Crystal record: Nb5VN6 (P-6)

This crystal was built from Ta5VN6 (P-6; itself made from TaN by substitution) by replacing Ta by Nb.

The geometry is from r2SCAN (VASP, 520 eV cutoff) under symmetry constraints. Values from PBEsol (Quantum ESPRESSO), the machine-learned potential MACE-MPA-0 and LDA (VASP) follow a separate relaxation.

Computing times, on virtual CPUs of a shared Intel Xeon server
Method | k-points | One run
r2SCAN (VASP) | 8×8×6 | not given
r2SCAN (GPAW) | 8×8×6 | 7.3 min on 8 CPUs
PBEsol (Quantum ESPRESSO) | 8×8×6 | not given
LDA (VASP) | 8×8×6 | not given
SCAN (VASP) | 8×8×6 | not given
MACE-MPA-0 | n/a | under 1 s on 1 CPU
One run is the wall time to compute the 12-atom cell from scratch, at fixed geometry with those k-points, plus any analysis of its bands, orbitals and charges, which differs between methods.

The density of states is a broadened average over interpolated bands, and can be 20% or more from the value at the Fermi level itself.

Hexagonal, P-6 (No. 174), with a = 5.179 Å, c = 5.730 Å
N 6l (0.0571, 0.3290, 0.255)
V 1b (0, 0, 1/2)
Nb 2i (2/3, 1/3, 0.250), 1a (0, 0, 0), 1c (1/3, 2/3, 0), 1d (1/3, 2/3, 1/2)

Method | Formation energy (eV/atom) | Volume per atom (Å³) | Bulk modulus (GPa) | Density of states within 0.4 eV of E_F (states/eV per atom)
r2SCAN | −1.328 | 11.09 | n/a | 0.21
PBEsol | −1.309 | 10.86 | n/a | 0.23
MACE-MPA-0 | −0.898 | 11.22 | 266 | n/a
LDA | −1.517 | 10.70 | n/a | 0.23

It has no band gap in r2SCAN, and the states at the Fermi level are mainly Nb d and V d.

At 0 K, MACE-MPA-0 finds no imaginary vibration in a supercell of 48 atoms.